Relaxed structures: SrTiO3

In SrTiO3, a fraction x of the Ti atoms was replaced by Hf. Every composition used one cell of 10 atoms with 2 of these sites, and the atoms and the lattice relaxed.

SrTiO3 (I4/mcm), relaxed in r2SCAN (VASP):
{"group": "I4/mcm", "cell": {"a": 5.528, "c": 7.838}, "sites": [["O", "4a", 0, 0, 0.25], ["O", "8h", 0.2345, 0.2655, 0.5], ["Sr", "4b", 0, 0.5, 0.25], ["Ti", "4c", 0, 0, 0]]}

Sr2HfTiO6 (I4/m), relaxed in r2SCAN (VASP):
{"group": "I4/m", "cell": {"a": 5.629, "c": 8.062}, "sites": [["Hf", "2a", 0, 0, 0], ["O", "4e", 0, 0, 0.2556], ["O", "8h", 0.2059, 0.282, 0.5], ["Sr", "4d", 0, 0.5, 0.25], ["Ti", "2b", 0, 0, 0.5]]}

SrHfO3 (I4/mcm), unstable to distortion according to a learned potential, relaxed in r2SCAN (VASP):
{"group": "I4/mcm", "cell": {"a": 5.733, "c": 8.267}, "sites": [["Hf", "4c", 0, 0, 0], ["O", "4a", 0, 0, 0.25], ["O", "8h", 0.1987, 0.3013, 0.5], ["Sr", "4b", 0, 0.5, 0.25]]}
